Relaxed structures: Sc2GaAlN4

Films of Sc2GaAlN4 with (010) faces were cut to different thicknesses. Each has the bulk's composition, and bare surfaces. Indices refer to the conventional cell of the ordered crystal (C2/m). On the hexagonal axes of the simpler crystal in which Al and Ga aren't told apart, (010) is of the type {11-20}. The in-plane lattice was held at the bulk's, and all atoms relaxed.

Sc2GaAlN4 (C2/m), relaxed in HSE06:
{"group": "C2/m", "cell": {"a": 10.0, "b": 3.068, "c": 5.314, "beta": 100.28}, "sites": [["Al", "2c", 0, 0, 0.5], ["Ga", "2b", 0, 0.5, 0], ["N", "4i", 0.1166, 0.5, 0.3783], ["N", "4i", 0.1188, 0, 0.8663], ["Sc", "4i", 0.2483, 0, 0.2498]]}

The (010) surface of Sc2GaAlN4 (C2/m), 4.6 Å film, relaxed in HSE06:
24
Lattice="5.3143 -0.0002 0 -1.7844 9.8393 0 0 0 16.0682" pbc="T T F"
Sc 3.201 2.351 6.48
N 0.219 3.925 6.514
N 3.311 5.914 6.514
Sc 0.329 7.488 6.48
N 1.619 1.062 6.559
N 1.911 8.777 6.559
Ga 0 0 6.685
Al 1.765 4.92 6.753
Al 2.657 0 8.034
N 4.213 1.285 8.034
Sc 0.651 2.562 8.034
N 2.635 3.586 8.034
Ga -0.892 4.92 8.034
N 0.895 6.253 8.034
Sc 2.879 7.277 8.034
N -0.683 8.554 8.034
Al 1.765 4.92 9.316
Ga 0 0 9.383
N 1.619 1.062 9.509
N 1.911 8.777 9.509
Sc 3.201 2.351 9.588
N 0.219 3.925 9.554
N 3.311 5.914 9.554
Sc 0.329 7.488 9.588

The (010) surface of Sc2GaAlN4 (C2/m), 4.6 Å film, relaxed in PBEsol:
24
Lattice="5.3152 -0.0004 0 -1.7851 9.8107 0 0 0 16.0682" pbc="T T F"
Sc 3.218 2.355 6.481
N 0.206 3.907 6.512
N 3.325 5.903 6.512
Sc 0.312 7.456 6.481
N 1.623 1.067 6.559
N 1.907 8.744 6.559
Ga 0 0 6.673
Al 1.765 4.905 6.74
Al 2.658 0 8.034
N 4.209 1.291 8.034
Sc 0.65 2.545 8.034
N 2.631 3.58 8.034
Ga -0.893 4.905 8.034
N 0.899 6.23 8.034
Sc 2.881 7.266 8.034
N -0.679 8.519 8.034
Al 1.765 4.905 9.328
Ga 0 0 9.396
N 1.623 1.067 9.509
N 1.907 8.744 9.509
Sc 3.218 2.355 9.587
N 0.206 3.907 9.556
N 3.325 5.903 9.556
Sc 0.312 7.456 9.587

The (010) surface of Sc2GaAlN4 (C2/m), 4.6 Å film, relaxed in r2SCAN:
24
Lattice="5.3263 -0.0003 0 -1.7887 9.861 0 0 0 16.0682" pbc="T T F"
Sc 3.218 2.363 6.473
N 0.216 3.934 6.514
N 3.321 5.926 6.514
Sc 0.32 7.498 6.473
N 1.623 1.065 6.562
N 1.915 8.796 6.562
Ga 0 0 6.676
Al 1.769 4.93 6.746
Al 2.663 0 8.034
N 4.218 1.287 8.034
Sc 0.651 2.562 8.034
N 2.639 3.605 8.034
Ga -0.894 4.931 8.034
N 0.899 6.256 8.034
Sc 2.887 7.299 8.034
N -0.68 8.573 8.034
Al 1.769 4.93 9.322
Ga 0 0 9.393
N 1.623 1.065 9.506
N 1.915 8.796 9.506
Sc 3.218 2.363 9.595
N 0.216 3.934 9.554
N 3.321 5.926 9.554
Sc 0.32 7.498 9.595

The (010) surface of Sc2GaAlN4 (C2/m), 6.1 Å film, relaxed in HSE06:
32
Lattice="5.3143 -0.0002 0 -1.7844 9.8393 0 0 0 17.6024" pbc="T T F"
Sc 3.389 2.383 6.449
N 0.239 3.788 6.434
N 3.291 6.051 6.434
Sc 0.141 7.456 6.449
N 1.688 1.118 6.581
N 1.842 8.721 6.581
Al 1.765 4.92 6.845
Ga 0 0 6.85
Ga -0.892 4.92 7.427
Al 2.657 0 7.792
N 4.267 1.273 7.891
N 2.726 3.692 7.92
N 0.804 6.147 7.92
N -0.737 8.566 7.891
Sc 0.828 2.462 7.955
Sc 2.702 7.377 7.955
Sc 3.594 2.457 9.647
Sc -0.064 7.382 9.647
N 1.696 1.227 9.682
N 0.155 3.646 9.711
N 3.375 6.193 9.711
N 1.834 8.612 9.682
Al 1.765 4.92 9.81
Ga 0 0 10.176
Al 2.657 0 10.757
Ga -0.892 4.92 10.752
N 2.734 3.801 11.021
N 0.796 6.038 11.021
N 4.183 1.131 11.169
Sc 1.034 2.537 11.153
Sc 2.496 7.302 11.153
N -0.653 8.708 11.169

The (010) surface of Sc2GaAlN4 (C2/m), 6.1 Å film, relaxed in PBEsol:
32
Lattice="5.3152 -0.0004 0 -1.7851 9.8107 0 0 0 17.6024" pbc="T T F"
N 0.228 3.77 6.432
N 3.302 6.04 6.432
Sc 3.39 2.375 6.465
Sc 0.14 7.435 6.465
N 1.702 1.116 6.591
N 1.828 8.694 6.591
Ga 0 0 6.842
Al 1.765 4.905 6.821
Ga -0.893 4.905 7.455
Al 2.658 0 7.856
N 4.276 1.272 7.911
N 2.712 3.686 7.941
N 0.818 6.124 7.941
N -0.746 8.539 7.911
Sc 0.823 2.452 7.956
Sc 2.707 7.359 7.956
Sc 3.6 2.453 9.647
Sc -0.07 7.357 9.647
N 1.711 1.219 9.661
N 0.147 3.633 9.691
Al 1.765 4.905 9.747
N 3.383 6.177 9.691
N 1.819 8.592 9.661
Ga 0 0 10.147
Al 2.658 0 10.782
Ga -0.893 4.905 10.76
N 2.721 3.789 11.011
N 0.809 6.021 11.011
Sc 1.033 2.53 11.138
Sc 2.497 7.28 11.138
N 4.194 1.135 11.17
N -0.664 8.675 11.17

The (010) surface of Sc2GaAlN4 (C2/m), 6.1 Å film, relaxed in r2SCAN:
32
Lattice="5.3263 -0.0003 0 -1.7887 9.861 0 0 0 17.6024" pbc="T T F"
Sc 3.397 2.389 6.441
N 0.242 3.797 6.427
N 3.295 6.063 6.427
Sc 0.14 7.472 6.441
N 1.694 1.119 6.584
N 1.843 8.741 6.584
Ga 0 0 6.845
Al 1.769 4.93 6.837
Ga -0.894 4.931 7.413
Al 2.663 0 7.798
N 4.275 1.274 7.89
N 2.73 3.705 7.92
N 0.808 6.155 7.92
N -0.737 8.587 7.89
Sc 0.827 2.466 7.954
Sc 2.71 7.394 7.954
Sc 3.605 2.464 9.649
Sc -0.067 7.397 9.649
N 1.702 1.225 9.682
N 0.157 3.656 9.713
N 3.381 6.204 9.713
N 1.835 8.636 9.682
Al 1.769 4.93 9.804
Ga 0 0 10.19
Al 2.663 0 10.765
Ga -0.894 4.931 10.758
N 2.738 3.811 11.018
N 0.8 6.05 11.018
N 4.189 1.133 11.175
Sc 1.034 2.541 11.161
Sc 2.503 7.319 11.161
N -0.652 8.728 11.175

The (010) surface of Sc2GaAlN4 (C2/m), 7.7 Å film, relaxed in HSE06:
40
Lattice="5.3143 -0.0002 0 -1.7844 9.8393 0 0 0 19.1365" pbc="T T F"
Sc 3.324 2.377 6.479
N 0.196 3.876 6.507
N 3.333 5.963 6.507
Sc 0.206 7.462 6.479
N 1.693 1.101 6.568
N 1.837 8.738 6.568
Ga 0 0 6.738
Al 1.765 4.92 6.82
Ga -0.892 4.92 7.836
N 4.295 1.259 7.946
Sc 0.77 2.498 7.942
Sc 2.76 7.341 7.942
N -0.765 8.58 7.946
Al 2.657 0 8.002
N 2.631 3.669 8.009
N 0.899 6.17 8.009
Ga 0 0 9.568
N 1.713 1.063 9.568
Sc 3.482 2.5 9.568
N 0.044 3.792 9.568
Al 1.765 4.92 9.568
N 3.486 6.047 9.568
Sc 0.048 7.339 9.568
N 1.817 8.776 9.568
Al 2.657 0 11.134
N 2.631 3.669 11.127
N 0.899 6.17 11.127
N 4.295 1.259 11.191
Sc 0.77 2.498 11.195
Sc 2.76 7.341 11.195
N -0.765 8.58 11.191
Ga -0.892 4.92 11.3
Al 1.765 4.92 12.316
Ga 0 0 12.399
N 1.693 1.101 12.568
N 0.196 3.876 12.63
N 3.333 5.963 12.63
N 1.837 8.738 12.568
Sc 3.324 2.377 12.658
Sc 0.206 7.462 12.658

The (010) surface of Sc2GaAlN4 (C2/m), 7.7 Å film, relaxed in PBEsol:
40
Lattice="5.3152 -0.0004 0 -1.7851 9.8107 0 0 0 19.1365" pbc="T T F"
Sc 3.332 2.394 6.483
N 0.186 3.863 6.509
N 3.345 5.947 6.509
Sc 0.198 7.417 6.483
N 1.697 1.107 6.565
N 1.833 8.703 6.565
Ga 0 0 6.717
Al 1.765 4.905 6.808
N 4.291 1.257 7.945
Sc 0.761 2.485 7.945
Ga -0.893 4.905 7.872
Sc 2.769 7.325 7.945
N -0.761 8.553 7.945
Al 2.658 0 7.988
N 2.623 3.657 8.02
N 0.907 6.153 8.02
Ga 0 0 9.568
N 1.716 1.066 9.568
Sc 3.464 2.473 9.568
N 0.035 3.782 9.568
Al 1.765 4.905 9.568
N 3.495 6.028 9.568
Sc 0.066 7.337 9.568
N 1.815 8.744 9.568
Al 2.658 0 11.149
N 2.623 3.657 11.117
N 0.907 6.153 11.117
N 4.291 1.257 11.192
Sc 0.761 2.485 11.192
Sc 2.769 7.325 11.192
N -0.761 8.553 11.192
Ga -0.893 4.905 11.264
Al 1.765 4.905 12.328
Ga 0 0 12.419
N 1.697 1.107 12.572
N 0.186 3.863 12.627
N 3.345 5.947 12.627
N 1.833 8.703 12.572
Sc 3.332 2.394 12.653
Sc 0.198 7.417 12.653

The (010) surface of Sc2GaAlN4 (C2/m), 7.7 Å film, relaxed in r2SCAN:
40
Lattice="5.3263 -0.0003 0 -1.7887 9.861 0 0 0 19.1365" pbc="T T F"
Sc 3.337 2.391 6.468
N 0.196 3.888 6.505
N 3.342 5.972 6.505
Sc 0.2 7.469 6.468
N 1.699 1.104 6.567
N 1.839 8.757 6.567
Ga 0 0 6.724
Al 1.769 4.93 6.813
Ga -0.894 4.931 7.845
N 4.302 1.257 7.941
Sc 0.768 2.501 7.938
Sc 2.769 7.36 7.938
N -0.764 8.604 7.941
Al 2.663 0 7.995
N 2.634 3.684 8.01
N 0.904 6.177 8.01
Ga 0 0 9.568
N 1.719 1.063 9.568
Sc 3.485 2.501 9.568
N 0.043 3.803 9.568
Al 1.769 4.93 9.568
N 3.495 6.057 9.568
Sc 0.053 7.36 9.568
N 1.818 8.798 9.568
Al 2.663 0 11.142
N 2.634 3.684 11.126
N 0.904 6.177 11.126
N 4.302 1.257 11.196
Sc 0.768 2.501 11.199
Sc 2.769 7.36 11.199
N -0.764 8.604 11.196
Ga -0.894 4.931 11.292
Al 1.769 4.93 12.324
Ga 0 0 12.412
N 1.699 1.104 12.57
N 0.196 3.888 12.631
N 3.342 5.972 12.631
N 1.839 8.757 12.57
Sc 3.337 2.391 12.668
Sc 0.2 7.469 12.668
